Magnetic moments of SrCrSi2O7 (Cmcm)

The starting structure is that of BaVSi2O7 (Ama2), with V replaced by Cr, and Ba replaced by Sr.

Method
VASP relaxed the atoms and the lattice in PBE+U, with PBE PAW potentials (O, Si, Cr_pv, Sr_sv), a 520 eV cutoff, Gaussian smearing of 0.05 eV, U = 3.7 eV on Cr d and 3×5×5 k-points along the computed cell's own vectors. r2SCAN was run once at that geometry, with no U, from the same starting spins. Its potential for Cr has the 3p shell in the core. The spins are collinear and spin–orbit coupling is left out, so no moment has an orbital part. An atom's moment is the part within a sphere round it, so the atoms' moments needn't add up to the cell's. In a test, such moments on V to Ni lay typically 0.2 to 0.4 μB from measured ordered moments. In a test, a search of spin orders like the one below ended with antiparallel spins for three in four known antiferromagnets, and with parallel ones for seven in eight ferromagnets.

Computing times, on virtual CPUs of a shared Intel Xeon server
Method | k-points | Work | Runs | Total CPU time
PBE+U (VASP) | 3×5×5 | 1 cell of 22 atoms, relaxed | 6 | 2.1 h
r2SCAN (VASP) | 3×5×5 | 1 cell of 22 atoms, fixed geometry | 1 | 5.2 h
A total includes any relaxation, mostly from another method's geometry, and further runs for band edges, spin states, other properties or references, whose cells and meshes can differ.

The PBE+U formation energy is against the pure elements, each relaxed by the same method but with no U on Cr. It includes the fitted corrections of Wang et al. (2021) that the Materials Project uses: −0.687 eV for each O and −1.999 eV for each Cr. In a test on known compounds, such values lay typically 0.05 eV per atom from measured enthalpies, and over 0.18 in one case of ten. It doesn't show whether the crystal is stable against other compounds.

Results
Property | Method and value
Net spin moment of the 22-atom cell | PBE+U gives 0.00 μB, r2SCAN gives 0.00 μB
Formation energy | PBE+U gives −2.936 eV/atom
Volume | PBE+U gives 12.85 Å³ per atom

In PBE+U the state given has antiparallel spins that cancel, and a gap at the computed k-points. Its spins started with sizes of 4 μB on Cr. The crystal was first relaxed from a start with parallel spins, and one other pattern of signs was then tried at that geometry. That lay 9 meV per atom of Cr below the first state, so it was relaxed in its turn and is the one given. The first had parallel spins, with a net moment of 4.00 μB for this cell. So small a difference leaves the true order open. The relaxation kept the symmetry of the atoms and their starting spins. Any distortions of under 0.02 Å were then averaged out. The crystal started in the space group Ama2 and ended in Cmcm. That change may belong to this one state at 0 K, and need not be seen in a sample.

Structure
The crystal is orthorhombic (Cmcm). Its 22-atom cell in JSON:
{"lattice_angstrom": [[7.1123, 0.0, 0.0], [0.0, 7.4037, 2.684], [0.0, -7.4037, 2.684]], "species": ["O", "O", "O", "O", "O", "O", "O", "O", "O", "O", "O", "O", "O", "O", "Si", "Si", "Si", "Si", "Cr", "Cr", "Sr", "Sr"], "fractional": [[0.4395, 0.1072, 0.414], [0.5605, 0.414, 0.1072], [0.0605, 0.1072, 0.414], [0.9395, 0.414, 0.1072], [0.5, 0.5125, 0.5125], [0.0, 0.5125, 0.5125], [0.75, 0.0144, 0.0107], [0.25, 0.0107, 0.0144], [0.75, 0.3744, 0.6507], [0.25, 0.6507, 0.3744], [0.4395, 0.6111, 0.9179], [0.5605, 0.9179, 0.6111], [0.0605, 0.6111, 0.9179], [0.9395, 0.9179, 0.6111], [0.5241, 0.405, 0.6201], [0.4759, 0.6201, 0.405], [0.9759, 0.405, 0.6201], [0.0241, 0.6201, 0.405], [0.75, 0.1271, 0.898], [0.25, 0.898, 0.1271], [0.75, 0.8107, 0.2144], [0.25, 0.2144, 0.8107]]}

Spin moments in μB, in the same order of atoms:
PBE+U: 0.01 −0.01 0.01 −0.01 0.00 0.00 −0.16 0.16 0.00 0.00 0.01 −0.01 0.01 −0.01 0.00 0.00 0.00 0.00 2.16 −2.16 0.00 0.00
r2SCAN: 0.00 0.00 0.00 0.00 0.00 0.00 −0.13 0.13 0.00 0.00 0.00 0.00 0.00 0.00 0.00 0.00 0.00 0.00 2.06 −2.06 0.00 0.00